Relaxed structures from a DFT study of Si on Se's site in InSe (R3m)

They can include metastable forms and reference structures, such as a clean host or a free molecule. Learned potentials proposed many of the starting structures, and made any amorphous part.

A periodic cell (In24Se23Si, charge -2), relaxed in r2SCAN+rVV10:
48
Lattice="-8.0384 2.3205 -8.4174 -2.0096 -8.1217 -8.4174 -10.048 1.1602 8.4174" pbc="T T T"
In -10.055 -5.803 -16.774
In -10.045 -5.803 -13.984
Se -10.037 -3.458 -12.762
Si -10.066 -5.815 -10.173
Se -5.98 -5.802 -9.686
Se -12.077 -2.286 -9.679
Se -8.02 -2.278 -9.687
In -11.835 -4.77 -8.629
In -8.279 -4.774 -8.64
In -16.077 -4.633 -8.387
In -4.027 -4.646 -8.408
In -14.055 -1.156 -8.391
In -10.052 -1.176 -8.431
In -6.05 -1.162 -8.396
In -12.051 -4.641 -5.819
In -8.033 -4.628 -5.821
In -16.06 -4.646 -5.61
In -4.023 -4.641 -5.631
In -14.049 -1.155 -5.614
In -10.053 -1.174 -5.639
In -6.037 -1.178 -5.615
Se -10.034 -5.816 -4.495
Se -14.025 -5.792 -4.387
Se -6.048 -5.797 -4.4
Se -12.049 -2.36 -4.379
Se -8.042 -2.348 -4.368
Se -3.999 -2.318 -4.365
Se -14.087 1.172 -4.377
Se -16.066 -2.316 -4.343
Se -10.067 1.15 -4.348
Se -6.007 1.144 -4.331
Se -10.093 -1.21 -1.28
Se -6.006 -1.21 -1.28
Se -12.117 2.326 -1.253
Se -12.037 -4.659 -1.219
Se -8.036 -4.639 -1.243
Se -14.083 -1.158 -1.249
Se -1.99 -1.144 -1.238
Se -16.093 2.34 -1.227
In -8.044 0.24 -0.231
In -10.029 -3.462 0.029
In -12.05 0.007 -0.018
In -4.047 0.005 -0.023
In -8.035 -0.028 2.588
In -10.033 -3.442 2.807
In -12.043 0.01 2.768
In -4.037 -0.007 2.766
Se -10.025 -1.119 4.048

A periodic cell (In24Se23Si), relaxed in r2SCAN+rVV10:
48
Lattice="-8.0384 2.3205 -8.4174 -2.0096 -8.1217 -8.4174 -10.048 1.1602 8.4174" pbc="T T T"
In -10.063 -5.808 -14.056
Se -10.057 -3.53 -12.705
Si -10.05 -5.802 -9.665
Se -5.911 -5.811 -9.712
Se -12.084 -2.239 -9.726
Se -7.981 -2.202 -9.69
In -8.032 -4.635 -8.651
In -12.067 -4.642 -8.647
In -16.115 -4.635 -8.369
In -14.075 -1.164 -8.394
In -10.056 -1.15 -8.433
In -12.076 -4.63 -5.811
In -8.018 -4.638 -5.821
In -16.092 -4.644 -5.577
In -4.005 -4.649 -5.6
In -18.101 -1.191 -5.582
In -14.062 -1.166 -5.621
In -10.051 -1.145 -5.634
In -6.022 -1.128 -5.589
Se -10.044 -5.805 -4.565
Se -14.021 -5.798 -4.408
Se -6.067 -5.794 -4.415
Se -12.044 -2.364 -4.402
Se -8.04 -2.368 -4.424
Se -3.987 -2.305 -4.369
Se -14.105 1.177 -4.411
Se -16.065 -2.318 -4.324
Se -10.041 1.167 -4.318
Se -6.07 1.187 -4.284
Se -12.043 -4.663 -1.274
Se -10.111 -1.279 -1.301
Se -5.969 -1.232 -1.326
Se -2.007 -1.158 -1.294
Se -12.18 2.32 -1.305
Se -16.09 2.363 -1.274
Se -8.048 -4.65 -1.235
Se -14.08 -1.159 -1.242
In -8.042 -0.011 -0.254
In -14.019 -3.481 0.026
In -10.065 -3.536 0.047
In -12.042 0.007 -0.035
In -4.022 -0.005 -0.026
In -0.025 -0.006 -0.007
In -16.047 0.071 0.036
In -8.025 -0.016 2.587
In -12.036 0.001 2.749
In -4.018 -0.014 2.773
Se -9.995 -1.142 3.988

A periodic cell (In24Se23Si, charge -1, atomic moments summing to 0.5 μB), relaxed in r2SCAN+rVV10:
48
Lattice="-8.0384 2.3205 -8.4174 -2.0096 -8.1217 -8.4174 -10.048 1.1602 8.4174" pbc="T T T"
In -10.057 -5.804 -14.022
Se -10.048 -3.502 -12.714
Si -10.061 -5.811 -9.914
Se -5.93 -5.816 -9.705
Se -12.08 -2.252 -9.711
Se -7.998 -2.225 -9.689
In -8.131 -4.694 -8.659
In -11.979 -4.694 -8.647
In -16.099 -4.634 -8.373
In -14.066 -1.161 -8.395
In -10.055 -1.159 -8.429
In -6.02 -1.123 -8.382
In -8.053 2.318 -8.395
In -12.062 -4.637 -5.821
In -8.032 -4.64 -5.832
In -16.081 -4.647 -5.584
In -4.011 -4.648 -5.607
In -18.094 -1.162 -5.588
In -14.058 -1.161 -5.619
In -10.048 -1.159 -5.63
In -6.027 -1.14 -5.592
Se -10.041 -5.809 -4.529
Se -14.018 -5.792 -4.4
Se -6.065 -5.789 -4.409
Se -12.048 -2.364 -4.397
Se -8.036 -2.368 -4.403
Se -3.99 -2.309 -4.368
Se -14.097 1.176 -4.399
Se -16.067 -2.317 -4.331
Se -10.049 1.161 -4.32
Se -6.05 1.177 -4.287
Se -10.108 -1.256 -1.295
Se -5.978 -1.228 -1.311
Se -1.996 -1.152 -1.269
Se -12.166 2.318 -1.288
Se -12.043 -4.659 -1.248
Se -8.043 -4.646 -1.237
Se -14.082 -1.159 -1.245
Se -16.089 2.349 -1.25
In -8.041 0.087 -0.247
In -14.045 -3.482 0.022
In -10.05 -3.505 0.043
In -12.044 0.005 -0.031
In -4.03 -0.006 -0.024
In -8.026 -0.015 2.583
In -12.037 0.009 2.754
In -4.023 -0.007 2.775
Se -10.003 -1.126 4.01

A periodic cell (In24Se23Si, charge -2), relaxed in r2SCAN+rVV10:
48
Lattice="-8.0384 2.3205 -8.4174 -2.0096 -8.1217 -8.4174 -10.048 1.1602 8.4174" pbc="T T T"
In -10.045 -5.804 -14.144
Se -10.013 -3.501 -12.87
Se -6.067 -5.787 -9.696
Se -8.056 -2.355 -9.721
Se -12.039 -2.35 -9.713
Se -10.039 -5.801 -9.599
In -16.071 -4.656 -8.53
In -6.052 -1.197 -8.458
In -10.046 -1.174 -8.448
In -12.071 -4.645 -8.289
In -8.034 -4.623 -8.261
In -16.062 -4.641 -5.748
In -4.021 -4.644 -5.68
In -10.04 -1.167 -5.657
In -6.041 -1.192 -5.682
In -14.049 -1.126 -5.722
In -11.84 -4.763 -5.472
In -8.275 -4.755 -5.442
Se -16.065 -2.324 -4.475
Se -6.019 1.175 -4.471
Se -14.129 -5.81 -4.436
Se -5.978 -5.794 -4.403
Se -12.079 -2.274 -4.429
Se -8.019 -2.262 -4.373
Se -4.009 -2.321 -4.415
Se -14.027 1.127 -4.391
Se -10.023 1.182 -4.432
Si -10.063 -5.812 -3.923
Se -12.087 -4.627 -1.361
Se -8.017 -4.642 -1.368
Se -14.076 -1.17 -1.317
Se -2.027 -1.166 -1.313
Se -10.026 -1.13 -1.308
Se -6.035 -1.133 -1.317
Se -16.09 2.277 -1.347
Se -12.023 2.321 -1.324
In -10.047 -3.478 -0.114
In -6.013 -3.467 -0.08
In -12.058 0.002 -0.059
In -14.086 -3.487 -0.039
In -4.037 0.007 -0.03
In -8.025 -0.018 0.13
In -10.037 -3.487 2.67
In -12.045 0.002 2.728
In -4.034 0.017 2.761
In -8.021 0.257 2.948
Se -10.069 -1.222 3.965
In -10.048 1.167 8.322

A periodic cell (In24Se23Si), relaxed in r2SCAN+rVV10:
48
Lattice="-8.0384 2.3205 -8.4174 -2.0096 -8.1217 -8.4174 -10.048 1.1602 8.4174" pbc="T T T"
In -10.064 -5.82 -14.109
Se -10.026 -3.521 -12.824
Se -6.071 -5.785 -9.677
Se -8.046 -2.351 -9.66
Se -12.04 -2.349 -9.722
Se -10.041 -5.791 -9.554
In -16.083 -4.638 -8.502
In -10.066 -1.155 -8.434
In -12.085 -4.616 -8.322
In -8.024 -4.632 -8.28
In -3.962 -4.655 -5.705
In -16.1 -4.627 -5.715
In -14.061 -1.174 -5.726
In -6.002 -1.094 -5.718
In -10.06 -1.165 -5.642
In -12.073 -4.64 -5.495
In -8.023 -4.63 -5.444
Si -10.058 -5.817 -4.497
Se -14.176 -5.815 -4.379
Se -5.907 -5.808 -4.376
Se -16.061 -2.323 -4.434
Se -12.09 -2.254 -4.361
Se -4.042 -2.331 -4.44
Se -7.973 -2.211 -4.394
Se -14.017 1.08 -4.376
Se -10.036 1.163 -4.39
Se -6.032 1.196 -4.412
Se -12.041 -4.664 -1.377
Se -8.045 -4.646 -1.374
Se -16.087 2.363 -1.394
Se -14.051 -1.151 -1.317
Se -2.029 -1.167 -1.32
Se -10.018 -1.144 -1.274
Se -6.055 -1.122 -1.276
Se -12.026 2.331 -1.284
In -14.053 -3.486 -0.078
In -10.049 -3.499 -0.08
In -6.023 -3.48 -0.092
In -16.069 0.038 -0.091
In -12.05 0.003 -0.024
In -4.019 0.001 -0.014
In -8.043 -0.013 0.104
In -10.052 -3.546 2.703
In -12.048 -0.005 2.768
In -4.023 -0.002 2.774
In -8.052 -0.027 2.94
Se -10.106 -1.286 4.033
In -10.059 1.154 8.349

A periodic cell (In24Se23Si, charge -1, atomic moments summing to 0.5 μB), relaxed in r2SCAN+rVV10:
48
Lattice="-8.0384 2.3205 -8.4174 -2.0096 -8.1217 -8.4174 -10.048 1.1602 8.4174" pbc="T T T"
In -10.054 -5.813 -14.137
Se -10.022 -3.516 -12.85
Se -6.077 -5.782 -9.68
Se -12.042 -2.352 -9.712
Se -8.049 -2.362 -9.682
Se -10.039 -5.795 -9.578
In -16.075 -4.649 -8.521
In -10.056 -1.163 -8.44
In -12.07 -4.63 -8.298
In -8.036 -4.632 -8.255
In -3.987 -4.652 -5.702
In -16.086 -4.631 -5.733
In -14.063 -1.156 -5.727
In -6.019 -1.133 -5.71
In -10.053 -1.159 -5.648
In -11.973 -4.686 -5.476
In -8.131 -4.679 -5.429
Se -14.165 -5.814 -4.405
Se -5.929 -5.806 -4.387
Se -16.066 -2.324 -4.45
Se -4.032 -2.329 -4.432
Se -12.089 -2.248 -4.387
Se -7.993 -2.22 -4.384
Se -14.018 1.095 -4.385
Se -10.023 1.176 -4.408
Se -6.027 1.188 -4.442
Si -10.065 -5.811 -4.196
Se -12.051 -4.652 -1.391
Se -8.037 -4.651 -1.386
Se -16.086 2.326 -1.389
Se -14.058 -1.164 -1.324
Se -2.032 -1.17 -1.325
Se -10.016 -1.134 -1.283
Se -6.051 -1.119 -1.284
Se -12.013 2.327 -1.298
In -14.06 -3.493 -0.073
In -10.046 -3.492 -0.101
In -6.027 -3.475 -0.093
In -16.078 0.006 -0.079
In -12.053 0.001 -0.037
In -4.022 0.006 -0.019
In -8.037 -0.004 0.128
In -10.047 -3.523 2.685
In -12.049 -0.005 2.754
In -4.025 0.003 2.771
In -8.044 0.095 2.955
Se -10.097 -1.267 4.007
In -10.053 1.156 8.322

A periodic cell (In24Se23Si), relaxed in r2SCAN+rVV10:
48
Lattice="-8.0384 2.3205 -8.4174 -2.0096 -8.1217 -8.4174 -10.048 1.1602 8.4174" pbc="T T T"
In -10.052 -5.802 -14.08
Se -10.012 -3.502 -12.799
Se -12.03 -2.317 -9.711
Se -6.073 -5.767 -9.644
Se -8.041 -2.338 -9.627
Se -10.034 -5.774 -9.521
In -16.082 -4.625 -8.486
In -10.057 -1.145 -8.4
In -12.094 -4.591 -8.328
In -8.021 -4.615 -8.23
In -16.098 -4.609 -5.699
In -3.95 -4.636 -5.676
In -14.046 -1.151 -5.705
In -5.989 -1.072 -5.691
In -10.053 -1.152 -5.611
In -12.091 -4.605 -5.506
In -7.99 -4.606 -5.386
Si -10.063 -5.801 -4.565
Se -14.163 -5.791 -4.364
Se -16.05 -2.302 -4.42
Se -4.026 -2.309 -4.415
Se -7.962 -2.19 -4.356
Se -10.027 1.179 -4.362
Se -6.02 1.216 -4.381
Se -5.891 -5.792 -4.331
Se -12.084 -2.247 -4.332
Se -14.023 1.107 -4.348
Se -12.044 -4.65 -1.352
Se -16.09 2.378 -1.374
Se -8.04 -4.627 -1.348
Se -2.029 -1.152 -1.277
Se -14.055 -1.138 -1.287
Se -10.024 -1.131 -1.275
Se -6.036 -1.109 -1.265
Se -12.031 2.339 -1.277
In -10.05 -3.478 -0.064
In -6.014 -3.463 -0.073
In -16.069 0.059 -0.062
In -12.062 -6.951 -0.038
In -14.052 -3.475 -0.049
In -12.046 0.016 -0.009
In -4.02 0.023 0.021
In -8.041 -0.017 0.099
In -10.045 -3.525 2.719
In -12.035 0.016 2.783
In -4.018 0.017 2.809
In -8.049 -0.033 2.931
Se -10.096 -1.264 4.055

A periodic cell (In64Se63Si, charge -2), relaxed in r2SCAN+rVV10:
128
Lattice="-16.0767 0 0 -8.0384 -13.9229 0 -8.0384 -4.641 16.8348" pbc="T T T"
In -18.088 -10.44 2.722
In -14.076 -10.443 2.722
In -16.082 -6.969 2.721
In -24.117 -13.923 2.765
In -20.104 -13.927 2.758
In -16.081 -13.947 2.767
In -12.06 -13.927 2.757
In -22.113 -10.446 2.757
In -10.047 -10.445 2.757
In -20.115 -6.954 2.764
In -12.046 -6.954 2.763
In -8.044 -6.964 2.768
In -18.092 -3.48 2.757
In -14.068 -3.478 2.757
In -10.052 -3.484 2.769
In -6.032 -3.482 2.769
Se -20.089 -11.598 4.014
Se -16.083 -11.604 4.002
Se -12.073 -11.598 4.012
Se -8.042 -11.606 4.037
Se -18.088 -8.125 4.005
Se -14.074 -8.126 4.003
Se -10.049 -8.132 4.041
Se -6.038 -8.131 4.039
Se -16.08 -4.657 4.01
Se -12.066 -4.637 4.041
Se -8.042 -4.644 4.041
Se -4.02 -4.636 4.041
Se -14.073 -1.162 4.036
Se -10.063 -1.164 4.042
Se -6.023 -1.164 4.044
Se -2.012 -1.161 4.032
Se -20.129 -13.915 7.146
Se -16.085 -13.923 7.121
Se -12.042 -13.919 7.137
Se -22.122 -10.465 7.144
Se -10.046 -10.464 7.146
Se -18.095 -10.44 7.123
Se -14.072 -10.441 7.116
Se -20.105 -6.96 7.12
Se -16.08 -6.958 7.117
Se -12.063 -6.959 7.123
Se -8.048 -6.967 7.143
Se -18.077 -3.461 7.139
Se -14.09 -3.459 7.142
Se -10.065 -3.474 7.144
Se -6.034 -3.479 7.141
Se -24.123 -13.921 7.256
In -28.124 -16.233 8.411
In -20.125 -16.229 8.421
In -16.086 -16.237 8.402
In -18.11 -12.771 8.389
In -14.056 -12.771 8.384
In -24.121 -9.301 8.42
In -20.123 -9.289 8.389
In -16.08 -9.279 8.387
In -12.048 -9.29 8.388
In -18.092 -5.779 8.383
In -14.072 -5.777 8.389
In -10.059 -5.8 8.404
In -6.034 -5.804 8.402
In -24.122 -16.255 8.572
In -26.147 -12.757 8.571
In -22.104 -12.754 8.576
In -28.117 -16.23 11.203
In -20.129 -16.222 11.211
In -16.086 -16.229 11.185
In -18.108 -12.769 11.168
In -14.056 -12.771 11.163
In -24.123 -9.305 11.211
In -20.117 -9.286 11.167
In -16.078 -9.276 11.168
In -12.047 -9.285 11.167
In -22.104 -5.804 11.185
In -18.092 -5.777 11.162
In -14.072 -5.776 11.168
In -10.063 -5.8 11.188
In -24.124 -15.994 11.386
In -25.922 -12.882 11.384
In -22.329 -12.878 11.39
Se -16.082 -13.907 12.439
Se -18.088 -10.437 12.43
Se -14.073 -10.441 12.429
Se -20.089 -6.963 12.437
Se -16.084 -6.957 12.43
Se -12.074 -6.963 12.441
Se -8.046 -6.95 12.445
Se -10.05 -3.479 12.445
Se -6.043 -3.482 12.44
Se -20.055 -13.915 12.468
Se -12.115 -13.924 12.463
Se -22.086 -10.393 12.468
Se -10.082 -10.397 12.467
Se -18.119 -3.521 12.465
Se -14.05 -3.519 12.468
Si -24.126 -13.919 12.896
Se -28.151 -16.253 15.528
Se -24.122 -16.271 15.514
Se -20.092 -16.254 15.529
Se -16.083 -16.247 15.541
Se -26.147 -12.761 15.509
Se -22.097 -12.76 15.512
Se -18.088 -12.759 15.541
Se -14.077 -12.759 15.545
Se -24.121 -9.275 15.529
Se -20.093 -9.288 15.541
Se -12.072 -9.288 15.539
Se -22.111 -5.806 15.542
Se -18.089 -5.815 15.545
Se -14.08 -5.815 15.545
Se -10.054 -5.806 15.546
Se -16.082 -9.286 15.55
In -26.126 -15.086 16.769
In -22.117 -15.087 16.77
In -18.094 -15.081 16.806
In -14.071 -15.083 16.806
In -24.123 -11.613 16.767
In -20.105 -11.61 16.817
In -16.083 -11.607 16.819
In -12.058 -11.608 16.817
In -22.106 -8.132 16.806
In -18.094 -8.129 16.82
In -14.069 -8.129 16.82
In -10.059 -8.133 16.806
In -20.096 -4.645 16.807
In -16.084 -4.644 16.821
In -12.072 -4.646 16.806
In -8.042 -4.644 16.814

A periodic cell (In64Se63Si, charge -1, atomic moments summing to 0.5 μB), relaxed in r2SCAN+rVV10:
128
Lattice="-16.0767 0 0 -8.0384 -13.9229 0 -8.0384 -4.641 16.8348" pbc="T T T"
In -20.102 -13.925 2.747
In -16.076 -13.922 2.738
In -12.055 -13.925 2.747
In -22.111 -10.445 2.748
In -18.086 -10.44 2.728
In -14.069 -10.443 2.728
In -10.042 -10.444 2.748
In -20.096 -6.959 2.739
In -16.078 -6.962 2.728
In -12.054 -6.959 2.739
In -18.087 -3.476 2.748
In -14.066 -3.474 2.748
In -24.113 -13.921 2.754
In -8.04 -6.957 2.755
In -10.045 -3.483 2.754
In -6.031 -3.481 2.754
Se -20.091 -11.599 4.009
Se -16.078 -11.599 4.003
Se -12.063 -11.599 4.008
Se -8.039 -11.605 4.029
Se -18.084 -8.123 4.004
Se -14.07 -8.123 4
Se -10.051 -8.123 4.018
Se -6.026 -8.122 4.015
Se -16.077 -4.647 4.008
Se -12.06 -4.642 4.018
Se -8.038 -4.64 4.032
Se -4.017 -4.643 4.018
Se -14.069 -1.159 4.029
Se -10.048 -1.157 4.014
Se -6.03 -1.157 4.018
Se -2.008 -1.158 4.025
Se -16.081 -13.926 7.114
Se -12.039 -13.916 7.147
Se -18.091 -10.442 7.118
Se -14.068 -10.439 7.112
Se -20.104 -6.958 7.112
Se -16.077 -6.957 7.112
Se -12.056 -6.956 7.115
Se -8.043 -6.97 7.141
Se -18.073 -3.463 7.147
Se -10.06 -3.474 7.141
Se -6.027 -3.475 7.142
Se -20.125 -13.916 7.155
Se -22.118 -10.465 7.155
Se -10.044 -10.466 7.152
Se -14.088 -3.458 7.151
Se -24.119 -13.92 7.298
In -28.124 -16.235 8.415
In -20.112 -16.235 8.422
In -18.096 -12.768 8.384
In -14.064 -12.765 8.379
In -24.12 -9.295 8.421
In -20.108 -9.281 8.383
In -16.077 -9.278 8.38
In -12.052 -9.281 8.382
In -18.091 -5.793 8.378
In -14.067 -5.788 8.383
In -10.053 -5.799 8.4
In -6.029 -5.803 8.398
In -8.043 -2.315 8.399
In -24.121 -16.273 8.552
In -22.084 -12.746 8.559
In -10.081 -12.748 8.552
In -28.122 -16.234 11.205
In -20.114 -16.23 11.212
In -16.078 -16.231 11.184
In -18.08 -12.762 11.164
In -14.075 -12.762 11.16
In -24.116 -9.297 11.21
In -20.096 -9.271 11.163
In -16.073 -9.277 11.164
In -12.062 -9.269 11.162
In -22.099 -5.805 11.183
In -18.092 -5.802 11.159
In -14.062 -5.803 11.163
In -10.056 -5.802 11.184
In -24.118 -16.189 11.366
In -26.084 -12.785 11.367
In -22.153 -12.785 11.375
Se -16.077 -13.912 12.445
Se -18.081 -10.435 12.429
Se -14.071 -10.439 12.431
Se -20.088 -6.962 12.443
Se -16.079 -6.962 12.431
Se -12.065 -6.962 12.447
Se -8.039 -6.951 12.445
Se -10.042 -3.482 12.445
Se -6.039 -3.484 12.442
Si -24.12 -13.921 12.508
Se -20.013 -13.924 12.489
Se -12.144 -13.929 12.483
Se -22.069 -10.363 12.489
Se -10.089 -10.363 12.485
Se -18.136 -3.548 12.484
Se -14.023 -3.549 12.487
Se -28.143 -16.248 15.518
Se -24.117 -16.24 15.497
Se -20.091 -16.248 15.52
Se -16.078 -16.245 15.525
Se -26.123 -12.767 15.497
Se -22.11 -12.765 15.502
Se -18.081 -12.761 15.526
Se -14.074 -12.761 15.529
Se -24.116 -9.276 15.519
Se -20.091 -9.28 15.525
Se -16.077 -9.283 15.526
Se -12.065 -9.279 15.524
Se -22.107 -5.803 15.525
Se -18.089 -5.81 15.529
Se -14.068 -5.809 15.525
Se -10.049 -5.803 15.529
In -26.127 -15.085 16.774
In -22.107 -15.085 16.774
In -18.087 -15.082 16.794
In -14.069 -15.084 16.794
In -24.118 -11.603 16.774
In -20.098 -11.604 16.785
In -16.078 -11.599 16.804
In -12.054 -11.604 16.784
In -22.104 -8.124 16.794
In -18.084 -8.127 16.803
In -14.07 -8.125 16.802
In -10.051 -8.125 16.794
In -20.098 -4.642 16.794
In -16.077 -4.637 16.784
In -12.061 -4.643 16.794
In -8.037 -4.641 16.799

A periodic cell (In64Se63Si), relaxed in r2SCAN+rVV10:
128
Lattice="-16.0767 0 0 -8.0384 -13.9229 0 -8.0384 -4.641 16.8348" pbc="T T T"
In -20.104 -13.92 2.741
In -16.077 -13.908 2.719
In -12.053 -13.92 2.739
In -22.109 -10.446 2.743
In -18.091 -10.439 2.733
In -14.066 -10.439 2.731
In -10.044 -10.442 2.741
In -20.091 -6.961 2.725
In -16.078 -6.957 2.733
In -12.059 -6.958 2.728
In -8.037 -6.955 2.747
In -18.086 -3.477 2.742
In -14.066 -3.475 2.742
In -10.044 -3.48 2.744
In -6.032 -3.479 2.743
In -24.112 -13.92 2.75
Se -20.094 -11.6 4.012
Se -16.077 -11.596 3.998
Se -12.061 -11.598 4.007
Se -8.04 -11.601 4.025
Se -18.086 -8.12 4.001
Se -14.068 -8.12 3.997
Se -10.054 -8.12 4.007
Se -6.021 -8.121 4.006
Se -16.076 -4.643 4.009
Se -12.057 -4.644 4.008
Se -8.038 -4.638 4.023
Se -4.02 -4.645 4.005
Se -14.066 -1.161 4.025
Se -10.043 -1.15 3.999
Se -2.01 -1.159 4.019
Se -6.034 -1.15 4
Se -16.083 -13.927 7.107
Se -12.042 -13.925 7.145
Se -18.083 -10.444 7.111
Se -14.062 -10.446 7.103
Se -20.1 -6.967 7.107
Se -16.074 -6.961 7.103
Se -12.054 -6.959 7.107
Se -8.039 -6.973 7.139
Se -18.079 -3.468 7.143
Se -10.059 -3.475 7.141
Se -6.027 -3.481 7.135
Se -20.121 -13.917 7.172
Se -22.112 -10.473 7.173
Se -10.041 -10.457 7.156
Se -14.073 -3.469 7.153
Se -24.114 -13.925 7.295
In -20.1 -16.242 8.429
In -16.077 -16.236 8.401
In -18.081 -12.76 8.39
In -14.074 -12.763 8.378
In -24.113 -9.285 8.426
In -20.088 -9.281 8.387
In -16.068 -9.28 8.376
In -12.063 -9.275 8.384
In -22.099 -5.807 8.399
In -18.086 -5.807 8.375
In -14.064 -5.808 8.384
In -10.053 -5.803 8.4
In -4.019 -2.323 8.416
In -22.082 -12.752 8.544
In -10.084 -12.747 8.501
In -16.079 -2.365 8.501
In -28.123 -16.24 11.204
In -20.095 -16.243 11.217
In -16.073 -16.236 11.189
In -18.049 -12.754 11.173
In -14.088 -12.757 11.162
In -24.113 -9.285 11.214
In -20.067 -9.262 11.169
In -16.067 -9.28 11.168
In -12.069 -9.26 11.167
In -22.093 -5.807 11.186
In -18.087 -5.824 11.159
In -14.054 -5.823 11.166
In -10.046 -5.801 11.188
In -24.111 -16.319 11.325
In -26.184 -12.729 11.335
In -22.036 -12.731 11.385
Si -24.115 -13.933 12.173
Se -18.072 -10.438 12.446
Se -14.065 -10.442 12.44
Se -16.072 -6.965 12.439
Se -6.03 -3.486 12.448
Se -19.984 -13.935 12.507
Se -16.066 -13.922 12.46
Se -12.149 -13.93 12.487
Se -10.089 -10.36 12.489
Se -22.058 -10.348 12.501
Se -20.085 -6.96 12.454
Se -12.054 -6.962 12.454
Se -8.032 -6.951 12.456
Se -18.133 -3.559 12.487
Se -14.015 -3.56 12.493
Se -10.033 -3.487 12.46
Se -28.141 -16.246 15.517
Se -24.118 -16.213 15.478
Se -20.094 -16.245 15.518
Se -16.08 -16.249 15.518
Se -26.11 -12.771 15.485
Se -22.122 -12.77 15.496
Se -18.078 -12.761 15.52
Se -14.076 -12.764 15.521
Se -24.117 -9.277 15.52
Se -20.091 -9.274 15.519
Se -16.076 -9.282 15.515
Se -12.063 -9.275 15.516
Se -22.111 -5.802 15.517
Se -18.093 -5.807 15.519
Se -14.065 -5.807 15.517
Se -10.046 -5.801 15.52
In -26.131 -15.081 16.777
In -22.105 -15.084 16.776
In -18.083 -15.081 16.788
In -14.073 -15.085 16.789
In -24.12 -11.598 16.779
In -20.094 -11.599 16.769
In -16.076 -11.593 16.796
In -12.055 -11.601 16.766
In -22.103 -8.119 16.789
In -18.078 -8.124 16.794
In -14.073 -8.124 16.793
In -10.052 -8.12 16.79
In -20.103 -4.643 16.788
In -16.077 -4.63 16.757
In -12.057 -4.642 16.787
In -8.038 -4.641 16.795

A periodic cell (In24Se23Si), relaxed in r2SCAN+rVV10:
48
Lattice="-8.0384 2.3205 -8.4174 -2.0096 -8.1217 -8.4174 -10.048 1.1602 8.4174" pbc="T T T"
In -10.028 -5.791 -14.079
Se -9.952 -3.404 -12.853
Se -10.112 -5.74 -9.793
Se -6.057 -5.829 -9.718
Se -12.056 -2.373 -9.743
Se -8.028 -2.362 -9.7
In -16.109 -4.652 -8.452
In -10.057 -1.208 -8.464
In -8.101 -4.692 -8.428
In -8.031 2.269 -8.445
In -12.109 -4.654 -8.339
In -6.038 -1.274 -8.342
In -14.038 -1.225 -5.752
In -3.998 -4.665 -5.694
In -16.218 -4.592 -5.683
In -10.047 -1.26 -5.678
In -11.933 2.222 -5.716
In -8.247 -5.043 -5.618
In -6.077 -1.321 -5.559
In -12.004 -4.838 -5.519
Se -13.948 1.079 -4.459
Se -5.985 -5.899 -4.447
Se -14.28 -5.719 -4.38
Se -8.139 -2.61 -4.414
Se -12.077 -2.383 -4.428
Se -3.926 -2.362 -4.392
Se -16.099 -2.236 -4.419
Se -9.968 1.08 -4.399
Se -6.089 1.089 -4.389
Si -10.651 -6.391 -3.832
Se -5.99 -1.204 -1.43
Se -10.065 -1.103 -1.356
Se -12.005 -4.678 -1.315
Se -8.108 -4.66 -1.326
Se -14.079 -1.186 -1.295
Se -1.969 -1.212 -1.342
Se -12.091 2.35 -1.322
Se -16.076 2.19 -1.228
In -7.98 0.037 -0.214
In -14.078 -3.52 -0.064
In -6.03 -3.507 -0.12
In -10.055 -3.391 -0.082
In -3.996 -0.06 -0.095
In -12.09 0.039 -0.062
In -7.526 0.264 2.517
In -9.975 -3.3 2.73
In -12.083 0.149 2.724
Se -9.74 -0.521 3.923

A periodic cell (In24Se23Si), relaxed in HSE06:
48
Lattice="-8.0384 2.3205 -8.4174 -2.0096 -8.1217 -8.4174 -10.048 1.1602 8.4174" pbc="T T T"
In -10.061 -5.816 -14.111
Se -10.029 -3.513 -12.844
Se -6.07 -5.782 -9.652
Se -12.042 -2.345 -9.699
Se -8.045 -2.353 -9.642
Se -10.049 -5.793 -9.549
In -16.083 -4.636 -8.496
In -10.062 -1.153 -8.43
In -12.084 -4.617 -8.328
In -8.036 -4.637 -8.285
In -3.969 -4.651 -5.705
In -16.102 -4.632 -5.712
In -14.059 -1.173 -5.722
In -5.997 -1.1 -5.719
In -10.059 -1.163 -5.642
In -12.103 -4.618 -5.502
In -7.984 -4.611 -5.449
Si -10.052 -5.814 -4.601
Se -14.175 -5.815 -4.387
Se -5.902 -5.813 -4.376
Se -16.058 -2.325 -4.45
Se -4.036 -2.332 -4.448
Se -12.088 -2.248 -4.364
Se -7.973 -2.204 -4.4
Se -14.008 1.081 -4.382
Se -10.033 1.163 -4.405
Se -6.034 1.189 -4.426
Se -12.036 -4.67 -1.368
Se -8.057 -4.65 -1.364
Se -16.085 2.37 -1.379
Se -14.055 -1.151 -1.301
Se -2.031 -1.168 -1.305
Se -10.018 -1.144 -1.254
Se -6.057 -1.13 -1.253
Se -12.027 2.328 -1.265
In -14.044 -3.488 -0.077
In -10.053 -3.5 -0.075
In -6.034 -3.489 -0.087
In -16.07 0.043 -0.089
In -12.053 0 -0.021
In -4.02 -0.001 -0.012
In -8.044 -0.009 0.101
In -10.05 -3.541 2.706
In -12.052 -0.003 2.768
In -4.019 0 2.775
In -8.05 -0.065 2.936
Se -10.113 -1.281 4.028
In -10.061 1.153 8.35
